MgCdSc4O8 (F-43m)

MgCdSc4O8 was modelled from MgCdIn4O8 (F-43m; itself made from CdIn2O4 by substitution) by replacing In by Sc.

How was it computed?
VASP relaxed the cell in PBEsol, with PBE PAW potentials (O, Mg, Sc_sv, Cd), a 520 eV cutoff, Gaussian smearing of 0.02 eV. That geometry also served for the hybrid HSE06 (VASP) and r2SCAN+rVV10 (VASP). A copy was also relaxed with the machine-learned potential MACE-MPA-0.

Computing times, on virtual CPUs of a shared Intel Xeon server
Method | k-points | One run
PBEsol (VASP) | 5×5×5 | 2.1 min on 1 CPU
r2SCAN+rVV10 (VASP) | 5×5×5 | 7.1 min on 1 CPU
HSE06 (VASP) | 3×3×3 | 7.2 min on 6 CPUs
MACE-MPA-0 | n/a | under 1 s on 1 CPU
One run is the wall time to compute the 14-atom cell from scratch, at fixed geometry with those k-points, plus any analysis of its bands, orbitals and charges, which differs between methods.

Where are the atoms?
The crystal is cubic, F-43m (No. 216), with a = 8.862 Å. Its sites are O 16e (0.134, 0.134, 0.366), 16e (0.109, 0.109, 0.891); Mg 4b (0, 0, 1/2); Cd 4d (1/4, 1/4, 3/4); Sc 16e (0.125, 0.125, 0.125). Mg has 4 O at 2.06 Å; Sc has 6 O at 2.09 to 2.13 Å; Cd has 4 O at 2.16 Å.

What does the calculation predict?
Property | Method and value
Band gap (eV) | PBEsol gives 3.53, HSE06 gives 5.33, r2SCAN+rVV10 gives 4.21
Formation energy (eV/atom) | PBEsol gives −3.143, MACE-MPA-0 gives −3.192
Volume per atom (Å³) | PBEsol gives 12.43, MACE-MPA-0 gives 12.79
Mean static permittivity | PBEsol gives 15.7
Bulk modulus (GPa) | PBEsol gives 153, MACE-MPA-0 gives 135
Harmonic-mean electron mass (m_e) | PBEsol gives 0.432
Harmonic-mean hole mass (m_e) | PBEsol gives 1.06

In PBEsol the gap is direct; the valence edge is mainly O p; the conduction edge is mainly Sc d and Cd s.

What is known of its stability?
At 0 K, PBEsol finds no imaginary vibration at the zone centre.